Relaxed structures: LiAlSi2O6

In LiAlSi2O6, every Al atom was replaced by Ga or In. Each began in the structure of LiAlSi2O6, and the atoms and the lattice relaxed within its symmetry.

LiAlSi2O6 (C222), relaxed in HSE06 (VASP):
{"group": "C222", "cell": {"a": 5.239, "b": 9.079, "c": 5.476}, "sites": [["Al", "2b", 0, 0.5, 0], ["Li", "2a", 0, 0, 0], ["O", "4h", 0, 0.2291, 0.5], ["O", "8l", 0.2202, 0.3951, 0.1634], ["Si", "4k", 0.25, 0.25, 0.3315]]}

LiAlSi2O6 (C222), relaxed in PBEsol (VASP):
{"group": "C222", "cell": {"a": 5.27, "b": 9.112, "c": 5.487}, "sites": [["Al", "2b", 0, 0.5, 0], ["Li", "2a", 0, 0, 0], ["O", "4h", 0, 0.2285, 0.5], ["O", "8l", 0.2212, 0.3956, 0.163], ["Si", "4k", 0.25, 0.25, 0.3313]]}

LiGaSi2O6 (C222), relaxed in PBEsol (VASP):
{"group": "C222", "cell": {"a": 5.334, "b": 9.213, "c": 5.496}, "sites": [["Ga", "2b", 0, 0.5, 0], ["Li", "2a", 0, 0, 0], ["O", "4h", 0, 0.237, 0.5], ["O", "8l", 0.2355, 0.3956, 0.1665], ["Si", "4k", 0.25, 0.25, 0.3333]]}

LiGaSi2O6 (C222), relaxed in r2SCAN (VASP):
{"group": "C222", "cell": {"a": 5.312, "b": 9.195, "c": 5.485}, "sites": [["Ga", "2b", 0, 0.5, 0], ["Li", "2a", 0, 0, 0], ["O", "4h", 0, 0.2383, 0.5], ["O", "8l", 0.2361, 0.3949, 0.167], ["Si", "4k", 0.25, 0.25, 0.3337]]}

LiInSi2O6 (C222), relaxed in PBEsol (VASP):
{"group": "C222", "cell": {"a": 5.478, "b": 9.566, "c": 5.513}, "sites": [["In", "2b", 0, 0.5, 0], ["Li", "2a", 0, 0, 0], ["O", "4h", 0, 0.2578, 0.5], ["O", "8l", 0.2348, 0.1089, 0.1744], ["Si", "4k", 0.25, 0.25, 0.3383]]}

LiInSi2O6 (C222), relaxed in r2SCAN (VASP):
{"group": "C222", "cell": {"a": 5.451, "b": 9.545, "c": 5.498}, "sites": [["In", "2b", 0, 0.5, 0], ["Li", "2a", 0, 0, 0], ["O", "4h", 0, 0.2591, 0.5], ["O", "8l", 0.2338, 0.1096, 0.1745], ["Si", "4k", 0.25, 0.25, 0.3385]]}

LiGaSi2O6 (C222), held on the lattice of LiAlSi2O6, relaxed in HSE06 (VASP):
{"group": "C222", "cell": {"a": 5.239, "b": 9.079, "c": 5.475}, "sites": [["Ga", "2b", 0, 0.5, 0], ["Li", "2a", 0, 0, 0], ["O", "4h", 0, 0.2384, 0.5], ["O", "8l", 0.2375, 0.3959, 0.1672], ["Si", "4k", 0.25, 0.25, 0.333]]}

LiGaSi2O6 (C222), held on the lattice of LiAlSi2O6, relaxed in PBEsol (VASP):
{"group": "C222", "cell": {"a": 5.27, "b": 9.112, "c": 5.487}, "sites": [["Ga", "2b", 0, 0.5, 0], ["Li", "2a", 0, 0, 0], ["O", "4h", 0, 0.2374, 0.5], ["O", "8l", 0.2382, 0.3967, 0.1668], ["Si", "4k", 0.25, 0.25, 0.3326]]}

LiGaSi2O6 (C222), held on the lattice of LiAlSi2O6, relaxed in r2SCAN (VASP):
{"group": "C222", "cell": {"a": 5.244, "b": 9.075, "c": 5.47}, "sites": [["Ga", "2b", 0, 0.5, 0], ["Li", "2a", 0, 0, 0], ["O", "4h", 0, 0.2393, 0.5], ["O", "8l", 0.2397, 0.3963, 0.1671], ["Si", "4k", 0.25, 0.25, 0.3329]]}
